Relaxed structures: Cu10Sn5Te14I

A second I atom was put on Te sites at different distances from the first, in I-doped Cu2SnTe3. All runs used one cell of 30 atoms, in which the atoms and the lattice relaxed.

Cu10Sn5Te14I (P1), relaxed in r2SCAN:
30
Lattice="6.5217 6.5266 3.0295 6.5231 -6.5691 3.1175 8.6846 0.04 -6.1209" pbc="T T T"
Te 6.475 -0.045 -4.348
Te 10.931 -0.039 -4.332
Cu 10.873 2.219 -3.072
Cu 10.948 -2.256 -3.031
Cu 15.222 -2.033 -2.968
Cu 15.213 2.26 -3.022
Te 8.738 -2.299 -1.734
Te 8.691 2.333 -1.71
Te 13.033 2.345 -1.664
Te 17.394 2.311 -1.661
Te 13.078 -2.412 -1.615
Te 17.381 -2.376 -1.632
Sn 13.037 -0.02 -0.163
Cu 8.826 -4.282 -0.126
Sn 4.316 -0.007 -0.142
Sn 8.704 0.009 -0.146
Sn 17.406 -0.035 -0.097
Cu 8.613 4.306 -0.055
Cu 13.02 4.272 0.03
Cu 13.021 -4.377 0.069
I 6.508 -3.882 1.162
Te 10.787 4.21 1.297
Te 10.839 -4.225 1.436
Te 6.501 4.134 1.39
Te 10.879 -0.066 1.736
Te 15.181 -0.035 1.728
Te 6.517 0.051 1.708
Cu 10.721 2.223 2.893
Cu 10.873 -2.278 3.125
Sn 13.067 0.016 5.987

Cu10Sn5Te14I (P1), relaxed in PBEsol:
30
Lattice="6.456 6.468 3.0039 6.4581 -6.5147 3.099 8.5862 0.0429 -6.0529" pbc="T T T"
Te 6.441 -0.051 -4.285
Te 10.78 -0.045 -4.248
Cu 10.835 -2.244 -2.985
Cu 10.748 2.197 -3.03
Cu 15.048 2.247 -2.973
Cu 15.061 -2.035 -2.928
Te 8.646 -2.303 -1.714
Te 8.59 2.335 -1.69
Te 12.885 2.348 -1.651
Te 12.941 -2.426 -1.592
Te 17.194 -2.385 -1.608
Te 17.21 2.311 -1.647
Sn 12.903 -0.025 -0.153
Cu 8.712 -4.249 -0.097
Sn 4.262 -0.007 -0.127
Sn 8.611 0.008 -0.125
Sn 17.239 -0.037 -0.075
Cu 12.889 4.235 0.046
Cu 8.515 4.278 -0.049
Cu 12.885 -4.354 0.086
I 6.433 -3.794 1.122
Te 10.669 4.155 1.274
Te 10.724 -4.175 1.423
Te 6.428 4.091 1.382
Te 6.441 0.051 1.737
Te 10.77 -0.075 1.762
Te 15.024 -0.037 1.751
Cu 10.63 2.201 2.876
Cu 10.763 -2.263 3.106
Sn 12.954 0.057 5.915

Cu10Sn5Te13I2 (P1), close pair, relaxed in r2SCAN:
30
Lattice="6.5471 6.5426 2.9996 6.5327 -6.591 3.1368 8.7333 0.0763 -6.1715" pbc="T T T"
Te 10.886 -0.023 -4.424
Te 6.53 -0.072 -4.338
Cu 11.032 -2.234 -3.119
Cu 10.914 2.226 -3.137
Cu 15.293 -2.159 -2.912
Cu 15.288 2.423 -2.935
Te 8.816 -2.313 -1.834
Te 8.734 2.391 -1.761
Te 13.064 2.331 -1.693
Te 17.52 2.304 -1.715
Te 13.117 -2.426 -1.637
Te 17.479 -2.359 -1.646
Sn 4.136 -0.001 -0.259
Sn 8.857 0.016 -0.258
Cu 8.896 -4.257 -0.177
Sn 13.108 -0.032 -0.182
Sn 17.5 -0.023 -0.089
Cu 8.614 4.338 -0.079
Cu 13.067 -4.396 0.049
Cu 13.063 4.259 -0.006
I 6.58 -3.659 1.032
Te 10.809 4.19 1.234
Te 10.883 -4.202 1.417
Te 6.534 4.162 1.43
Te 10.958 -0.08 1.743
Te 15.243 -0.024 1.709
I 6.48 0.085 1.72
Cu 10.796 2.225 2.868
Cu 10.927 -2.288 3.148
Sn 12.995 0.126 5.909

Cu10Sn5Te13I2 (P1), close pair, relaxed in PBEsol:
30
Lattice="6.3997 6.4989 2.8417 6.2694 -6.4145 2.9362 8.7279 0.1297 -6.3819" pbc="T T T"
Te 10.573 0.173 -4.844
Te 6.56 -0.072 -4.359
Cu 10.855 -2.024 -3.591
Cu 10.863 2.327 -3.503
Cu 15.031 -2.079 -3.273
Cu 15.077 2.546 -3.303
Te 17.285 -2.109 -2.168
Te 17.358 2.425 -2.238
Te 8.833 -2.136 -2.079
Te 12.852 -2.358 -2.033
Te 8.805 2.433 -2.023
Te 12.897 2.503 -1.979
Sn 12.792 0.058 -0.569
Cu 8.79 -4.096 -0.502
Sn 17.171 0.167 -0.515
Sn 8.274 0.128 -0.386
Cu 12.847 -4.203 -0.29
Sn 3.983 0.047 -0.329
Cu 8.586 4.316 -0.321
Cu 12.873 4.266 -0.18
I 6.624 -3.639 0.944
Te 10.729 -4.024 1.098
Te 10.691 4.15 1.063
Te 6.536 4.087 1.189
Te 10.706 0.031 1.347
Te 14.94 0.104 1.296
I 5.78 0.087 1.947
Cu 10.709 2.191 2.687
Cu 10.661 -2.114 2.767
Sn 12.232 0.203 5.411

Cu10Sn5Te13I2 (Cm), middle pair, relaxed in r2SCAN:
{"group": "Cm", "cell": {"a": 14.405, "b": 13.236, "c": 10.611, "beta": 119.52}, "sites": [["Cu", "4b", 0.1073, 0.1729, 0.4196], ["Cu", "4b", 0.1978, 0.3308, 0.8024], ["Cu", "4b", 0.3148, 0.1731, 0.2063], ["Cu", "4b", 0.3986, 0.3313, 0.5968], ["Cu", "4b", 0.4891, 0.1557, 0.985], ["I", "4b", 0.1195, 0.2059, 0.177], ["Sn", "2a", 0.0185, 0, 0.0325], ["Sn", "2a", 0.1089, 0.5, 0.4138], ["Sn", "2a", 0.2028, 0, 0.8107], ["Sn", "2a", 0.3112, 0.5, 0.2108], ["Sn", "2a", 0.411, 0, 0.6164], ["Te", "2a", 0.0883, 0.5, 0.1305], ["Te", "2a", 0.1892, 0, 0.5294], ["Te", "2a", 0.2844, 0.5, 0.9281], ["Te", "2a", 0.3848, 0, 0.3298], ["Te", "2a", 0.4838, 0.5, 0.7307], ["Te", "4b", 0.0058, 0.3193, 0.7586], ["Te", "4b", 0.2116, 0.325, 0.5706], ["Te", "4b", 0.3046, 0.1782, 0.9596], ["Te", "4b", 0.4148, 0.3241, 0.3657]]}

Cu10Sn5Te13I2 (Cm), middle pair, relaxed in PBEsol:
{"group": "Cm", "cell": {"a": 14.279, "b": 13.122, "c": 10.484, "beta": 119.59}, "sites": [["Cu", "4b", 0.1073, 0.1726, 0.4155], ["Cu", "4b", 0.1977, 0.3307, 0.8019], ["Cu", "4b", 0.3134, 0.1734, 0.2068], ["Cu", "4b", 0.3988, 0.3328, 0.5977], ["Cu", "4b", 0.4895, 0.1577, 0.9856], ["I", "4b", 0.1213, 0.2076, 0.1778], ["Sn", "2a", 0.0199, 0, 0.0398], ["Sn", "2a", 0.1081, 0.5, 0.4128], ["Sn", "2a", 0.2021, 0, 0.8109], ["Sn", "2a", 0.3107, 0.5, 0.2095], ["Sn", "2a", 0.4111, 0, 0.617], ["Te", "2a", 0.0861, 0.5, 0.1266], ["Te", "2a", 0.1875, 0, 0.5262], ["Te", "2a", 0.2838, 0.5, 0.9235], ["Te", "2a", 0.3825, 0, 0.3268], ["Te", "2a", 0.4817, 0.5, 0.7342], ["Te", "4b", 0.0069, 0.3171, 0.7596], ["Te", "4b", 0.2122, 0.3232, 0.5709], ["Te", "4b", 0.3058, 0.1801, 0.961], ["Te", "4b", 0.4162, 0.3232, 0.3677]]}

Cu10Sn5Te13I2 (P1), far pair, relaxed in r2SCAN:
30
Lattice="6.5021 6.5326 3.0235 6.5399 -6.6474 3.1904 8.6589 0.0531 -6.1388" pbc="T T T"
Te 6.485 -0.003 -4.423
Te 10.975 -0.12 -4.232
Cu 10.713 2.222 -3.194
Cu 10.969 -2.36 -2.951
Cu 15.16 -2.1 -2.974
I 13.012 2.531 -1.754
Te 8.744 -2.328 -1.679
Te 8.666 2.307 -1.669
Te 13.085 -2.616 -1.557
Te 17.308 -2.435 -1.624
Te 17.327 2.272 -1.646
Cu 8.815 -4.337 -0.075
Sn 13.012 -0.156 -0.145
Sn 17.369 -0.09 -0.073
Sn 4.303 -0.03 -0.107
Sn 8.707 -0.023 -0.077
Cu 8.607 4.331 -0.072
Cu 13.011 4.444 0.109
Cu 13.009 -4.508 0.188
I 6.465 -3.904 1.13
Te 10.761 4.197 1.308
Te 6.494 4.237 1.365
Te 10.815 -4.318 1.529
Te 10.843 -0.146 1.821
Te 15.191 -0.101 1.787
Te 6.492 0.014 1.751
Cu 10.665 2.185 2.896
Cu 6.625 2.263 2.964
Sn 6.689 -6.488 3.06
Cu 10.853 -2.364 3.21

Cu10Sn5Te13I2 (P1), far pair, relaxed in PBEsol:
30
Lattice="6.4279 6.4872 2.9833 6.4482 -6.5872 3.1545 8.5616 0.0667 -6.0901" pbc="T T T"
Te 6.42 0.007 -4.359
Te 10.822 -0.094 -4.187
Cu 10.619 2.228 -3.161
Cu 14.968 -2.075 -2.967
Cu 10.826 -2.316 -2.941
I 12.864 2.614 -1.814
Te 8.637 -2.318 -1.668
Te 8.572 2.315 -1.679
Te 17.128 2.303 -1.672
Te 12.922 -2.599 -1.56
Te 17.093 -2.409 -1.637
Sn 12.83 -0.095 -0.213
Cu 8.68 -4.304 -0.075
Sn 17.146 -0.057 -0.092
Sn 4.247 -0.033 -0.119
Sn 8.61 -0.008 -0.064
Cu 8.527 4.309 -0.1
Cu 12.862 4.411 0.088
Cu 12.846 -4.454 0.179
I 6.394 -3.867 1.133
Te 10.645 4.133 1.276
Te 6.438 4.196 1.317
Te 10.676 -4.255 1.489
Te 10.735 -0.154 1.829
Te 14.978 -0.086 1.757
Te 6.4 0.016 1.762
Cu 10.569 2.16 2.875
Cu 6.528 2.257 2.929
Sn 6.581 -6.43 3.022
Cu 10.713 -2.346 3.172
